Relaxed structures: SiO2

Films of SiO2 with (001) faces were cut to different thicknesses. Each has the bulk's composition, and bare surfaces. The in-plane lattice was held at the bulk's, and all atoms relaxed.

The (001) surface of SiO2 (P42/mnm), 4.0 Å film, relaxed in r2SCAN (VASP):
9
Lattice="4.1834 0 0 0 4.1834 0 0 0 15.6834" pbc="T T F"
O 1.134 1.134 6.376
O 3.05 3.05 6.376
Si 0 0 6.637
O 3.3 0.884 7.842
Si 2.092 2.092 7.842
O 0.884 3.3 7.842
Si 0 0 9.046
O 1.134 1.134 9.307
O 3.05 3.05 9.307

The (001) surface of SiO2 (P42/mnm), 6.7 Å film, relaxed in r2SCAN (VASP):
15
Lattice="4.1834 0 0 0 4.1834 0 0 0 18.3668" pbc="T T F"
O 1.146 1.146 6.391
O 3.038 3.038 6.391
Si 0 0 6.707
Si 2.092 2.092 7.716
O 3.332 0.851 7.869
O 0.851 3.332 7.869
Si 0 0 9.183
O 1.266 1.266 9.183
O 2.917 2.917 9.183
O 3.332 0.851 10.498
O 0.851 3.332 10.498
Si 2.092 2.092 10.651
Si 0 0 11.66
O 1.146 1.146 11.976
O 3.038 3.038 11.976

The (001) surface of SiO2 (P42/mnm), 9.4 Å film, relaxed in r2SCAN (VASP):
21
Lattice="4.1834 0 0 0 4.1834 0 0 0 21.0502" pbc="T T F"
O 1.146 1.146 6.394
O 3.038 3.038 6.394
Si 0 0 6.733
Si 2.092 2.092 7.68
O 3.332 0.851 7.881
O 0.851 3.332 7.881
Si 0 0 9.237
O 1.272 1.272 9.167
O 2.911 2.911 9.167
O 3.366 0.817 10.525
Si 2.092 2.092 10.525
O 0.817 3.366 10.525
Si 0 0 11.813
O 1.272 1.272 11.883
O 2.911 2.911 11.883
O 3.332 0.851 13.169
O 0.851 3.332 13.169
Si 2.092 2.092 13.37
Si 0 0 14.317
O 1.146 1.146 14.656
O 3.038 3.038 14.656

The (001) surface of SiO2 (P42/mnm), 12.1 Å film, relaxed in r2SCAN (VASP):
27
Lattice="4.1834 0 0 0 4.1834 0 0 0 23.7336" pbc="T T F"
O 1.145 1.145 6.398
O 3.038 3.038 6.398
Si 0 0 6.745
Si 2.092 2.092 7.673
O 3.331 0.852 7.889
O 0.852 3.331 7.889
O 1.271 1.271 9.166
O 2.912 2.912 9.166
Si 0 0 9.257
O 3.368 0.815 10.541
Si 2.092 2.092 10.499
O 0.815 3.368 10.541
Si 0 0 11.867
O 1.28 1.28 11.867
O 2.903 2.903 11.867
O 3.368 0.815 13.193
Si 2.092 2.092 13.235
O 0.815 3.368 13.193
Si 0 0 14.476
O 1.271 1.271 14.568
O 2.912 2.912 14.568
O 3.331 0.852 15.845
O 0.852 3.331 15.845
Si 2.092 2.092 16.061
Si 0 0 16.989
O 1.145 1.145 17.335
O 3.038 3.038 17.335

The (001) surface of SiO2 (P42/mnm), 12.1 Å film, relaxed in PBEsol (VASP):
27
Lattice="4.194 0 0 0 4.194 0 0 0 23.7336" pbc="T T F"
O 1.152 1.152 6.374
O 3.042 3.042 6.374
Si 0 0 6.723
Si 2.097 2.097 7.66
O 3.34 0.854 7.877
O 0.854 3.34 7.877
Si 0 0 9.247
O 1.275 1.275 9.154
O 2.919 2.919 9.154
O 3.376 0.818 10.536
Si 2.097 2.097 10.494
O 0.818 3.376 10.536
Si 0 0 11.867
O 1.283 1.283 11.867
O 2.911 2.911 11.867
O 3.376 0.818 13.197
Si 2.097 2.097 13.24
O 0.818 3.376 13.197
Si 0 0 14.487
O 1.275 1.275 14.58
O 2.919 2.919 14.58
O 3.34 0.854 15.856
O 0.854 3.34 15.856
Si 2.097 2.097 16.074
Si 0 0 17.01
O 1.152 1.152 17.36
O 3.042 3.042 17.36
